FeAsO4 (I41md)

FeAsO4 was modelled from RuAsO4 (I41md) by replacing Ru by Fe.

Our DFT code relaxed the cell in PBEsol, with our DFT code's soft PAW datasets, plane waves to 420 eV, Gaussian smearing of 0.1 eV. That geometry also served for BLYP+U (VASP; U = 5.3 eV on Fe d). A copy was also relaxed with the machine-learned potential PET-OMat-S.

Computing times, on virtual CPUs of a shared AMD EPYC server
Method | k-points | One run
PBEsol (our DFT code) | 7×7×7 | 69 s on 1 CPU
BLYP+U (VASP) | 7×7×7 | not given
r2SCAN (our DFT code) | 7×7×7 | 80 s on 1 CPU
MS-B86bl (VASP) | 7×7×7 | not given
HSE06 (VASP) | 6×6×6 | not given
HSE06 (our DFT code) | 7×7×7 | 77 s on 12 CPUs
HISS (our DFT code) | 7×7×7 | 95 s on 8 CPUs
PET-OMat-S | n/a | under 1 s on 1 CPU
One run is the wall time to compute the 12-atom cell from scratch, at fixed geometry with those k-points, plus any analysis of its bands, orbitals and charges, which differs between methods. HSE06 (VASP) takes its exact exchange from every second k-point along each axis.

Bulk FeAsO4 was computed with parallel spins. At its relaxed geometry under PBEsol, the lower of two antiparallel starts ends within 15 meV per magnetic atom, so the true order is left open. A review of the runs doubts the spin moment per atom, band gap, volume per atom and formation energy from HSE06 (VASP), HSE06 (our DFT code) and HISS (our DFT code), as the run may have ended in a false, metastable or unconverged electronic or spin state.

The crystal is tetragonal (I41md). Its primitive cell in extended XYZ format, in Å:
12
Lattice="-3.0673 3.0673 2.8774 3.0673 -3.0673 2.8774 3.0673 3.0673 -2.8774" pbc="T T T"
O 0 1.171 2.807
O 1.896 0 1.368
O 3.067 1.896 -0.071
O 4.238 0 1.368
O 3.067 -1.869 2.851
O -1.199 3.067 1.413
O 3.067 1.869 2.851
O 1.199 3.067 1.413
As 0 0 1.361
As 0 3.067 2.8
Fe 0 0 4.304
Fe 3.067 0 2.865

At 0 K, PBEsol finds no imaginary vibration at the zone centre.

Property | PBEsol | BLYP+U | PET-OMat-S
Band gap (eV) | 0.00 | 0.11 | n/a
Formation energy (eV/atom) | −1.297 | n/a | n/a
Spin moment per atom (μB) | 0.17 | 0.83 | n/a
Volume per atom (Å³) | 9.02 | n/a | 9.89

It has no band gap in PBEsol, and the states at the Fermi level are mainly Fe d. PBEsol+DMFT in the program w2dynamics has no result, as its Monte Carlo chains stayed in different states.

A sample of this composition has been made, with a cell that fits P21/c (quoted by Cheetham et al., 1986).